Relaxed structures: Sn2Ge2SeTe3

Shear strain was applied to Sn2Ge2SeTe3 between [010] and [001]. The strain is the decrease of the right angle between them, in hundredths of a radian. Indices refer to the conventional cell of the ordered crystal (Cm). Only the atoms relaxed in the strained cells.

Sn2Ge2SeTe3 (Cm), +1.5% shear strain between [010] and [001], relaxed in r2SCAN (VASP):
8
Lattice="-2.1472 -1.1315 7.4676 2.13 -1.0996 7.4677 0.0559 7.4075 0.0241" pbc="T T T"
Ge 0.005 -0.024 0.34
Se 0.015 2.258 1.616
Ge 0.034 4.963 4.055
Te -0.002 -0.096 5.475
Sn 0.013 2.398 7.674
Te 0.048 4.998 9.25
Sn -0.007 0.124 11.287
Te 0.024 2.672 12.972

Sn2Ge2SeTe3 (Cm), +1.5% shear strain between [010] and [001], relaxed in PBEsol (Quantum ESPRESSO):
8
Lattice="-2.131 -1.1487 7.046 2.114 -1.1169 7.046 0.0554 7.3864 0.0026" pbc="T T T"
Ge 0.004 -0.011 0.223
Se 0.012 2.24 1.625
Ge 0.039 4.948 3.682
Te -0.006 -0.164 5.254
Sn 0.018 2.402 7.184
Te 0.041 4.931 8.778
Sn -0.002 0.123 10.597
Te 0.023 2.631 12.283

Sn2Ge2SeTe3 (Cm), +3% shear strain between [010] and [001], relaxed in r2SCAN (VASP):
8
Lattice="-2.1557 -1.1475 7.4676 2.1214 -1.0836 7.4678 0.1117 7.4075 0.0241" pbc="T T T"
Ge 0.007 -0.024 0.339
Se 0.03 2.258 1.617
Ge 0.067 4.963 4.054
Te -0.003 -0.097 5.475
Sn 0.024 2.398 7.675
Te 0.098 5 9.249
Sn -0.015 0.124 11.288
Te 0.05 2.673 12.972

Sn2Ge2SeTe3 (Cm), +3% shear strain between [010] and [001], relaxed in PBEsol (Quantum ESPRESSO):
8
Lattice="-2.1395 -1.1646 7.046 2.1054 -1.101 7.046 0.1109 7.3864 0.0026" pbc="T T T"
Ge 0.008 -0.01 0.223
Se 0.023 2.238 1.626
Ge 0.079 4.95 3.681
Te -0.013 -0.165 5.256
Sn 0.038 2.404 7.184
Te 0.08 4.93 8.778
Sn -0.004 0.124 10.597
Te 0.045 2.63 12.283

Sn2Ge2SeTe3 (Cm), +4.5% shear strain between [010] and [001], relaxed in r2SCAN (VASP):
8
Lattice="-2.1643 -1.1634 7.4675 2.1128 -1.0677 7.4678 0.1676 7.4075 0.0241" pbc="T T T"
Ge 0.011 -0.023 0.338
Se 0.044 2.257 1.618
Ge 0.104 4.963 4.054
Te -0.006 -0.098 5.476
Sn 0.039 2.398 7.676
Te 0.143 5 9.248
Sn -0.022 0.123 11.289
Te 0.074 2.673 12.971

Sn2Ge2SeTe3 (Cm), +4.5% shear strain between [010] and [001], relaxed in PBEsol (Quantum ESPRESSO):
8
Lattice="-2.148 -1.1805 7.046 2.0969 -1.085 7.046 0.1663 7.3864 0.0026" pbc="T T T"
Ge 0.014 -0.007 0.221
Se 0.032 2.233 1.628
Ge 0.123 4.954 3.679
Te -0.023 -0.168 5.26
Sn 0.061 2.408 7.181
Te 0.115 4.927 8.781
Sn -0.003 0.126 10.595
Te 0.065 2.627 12.283
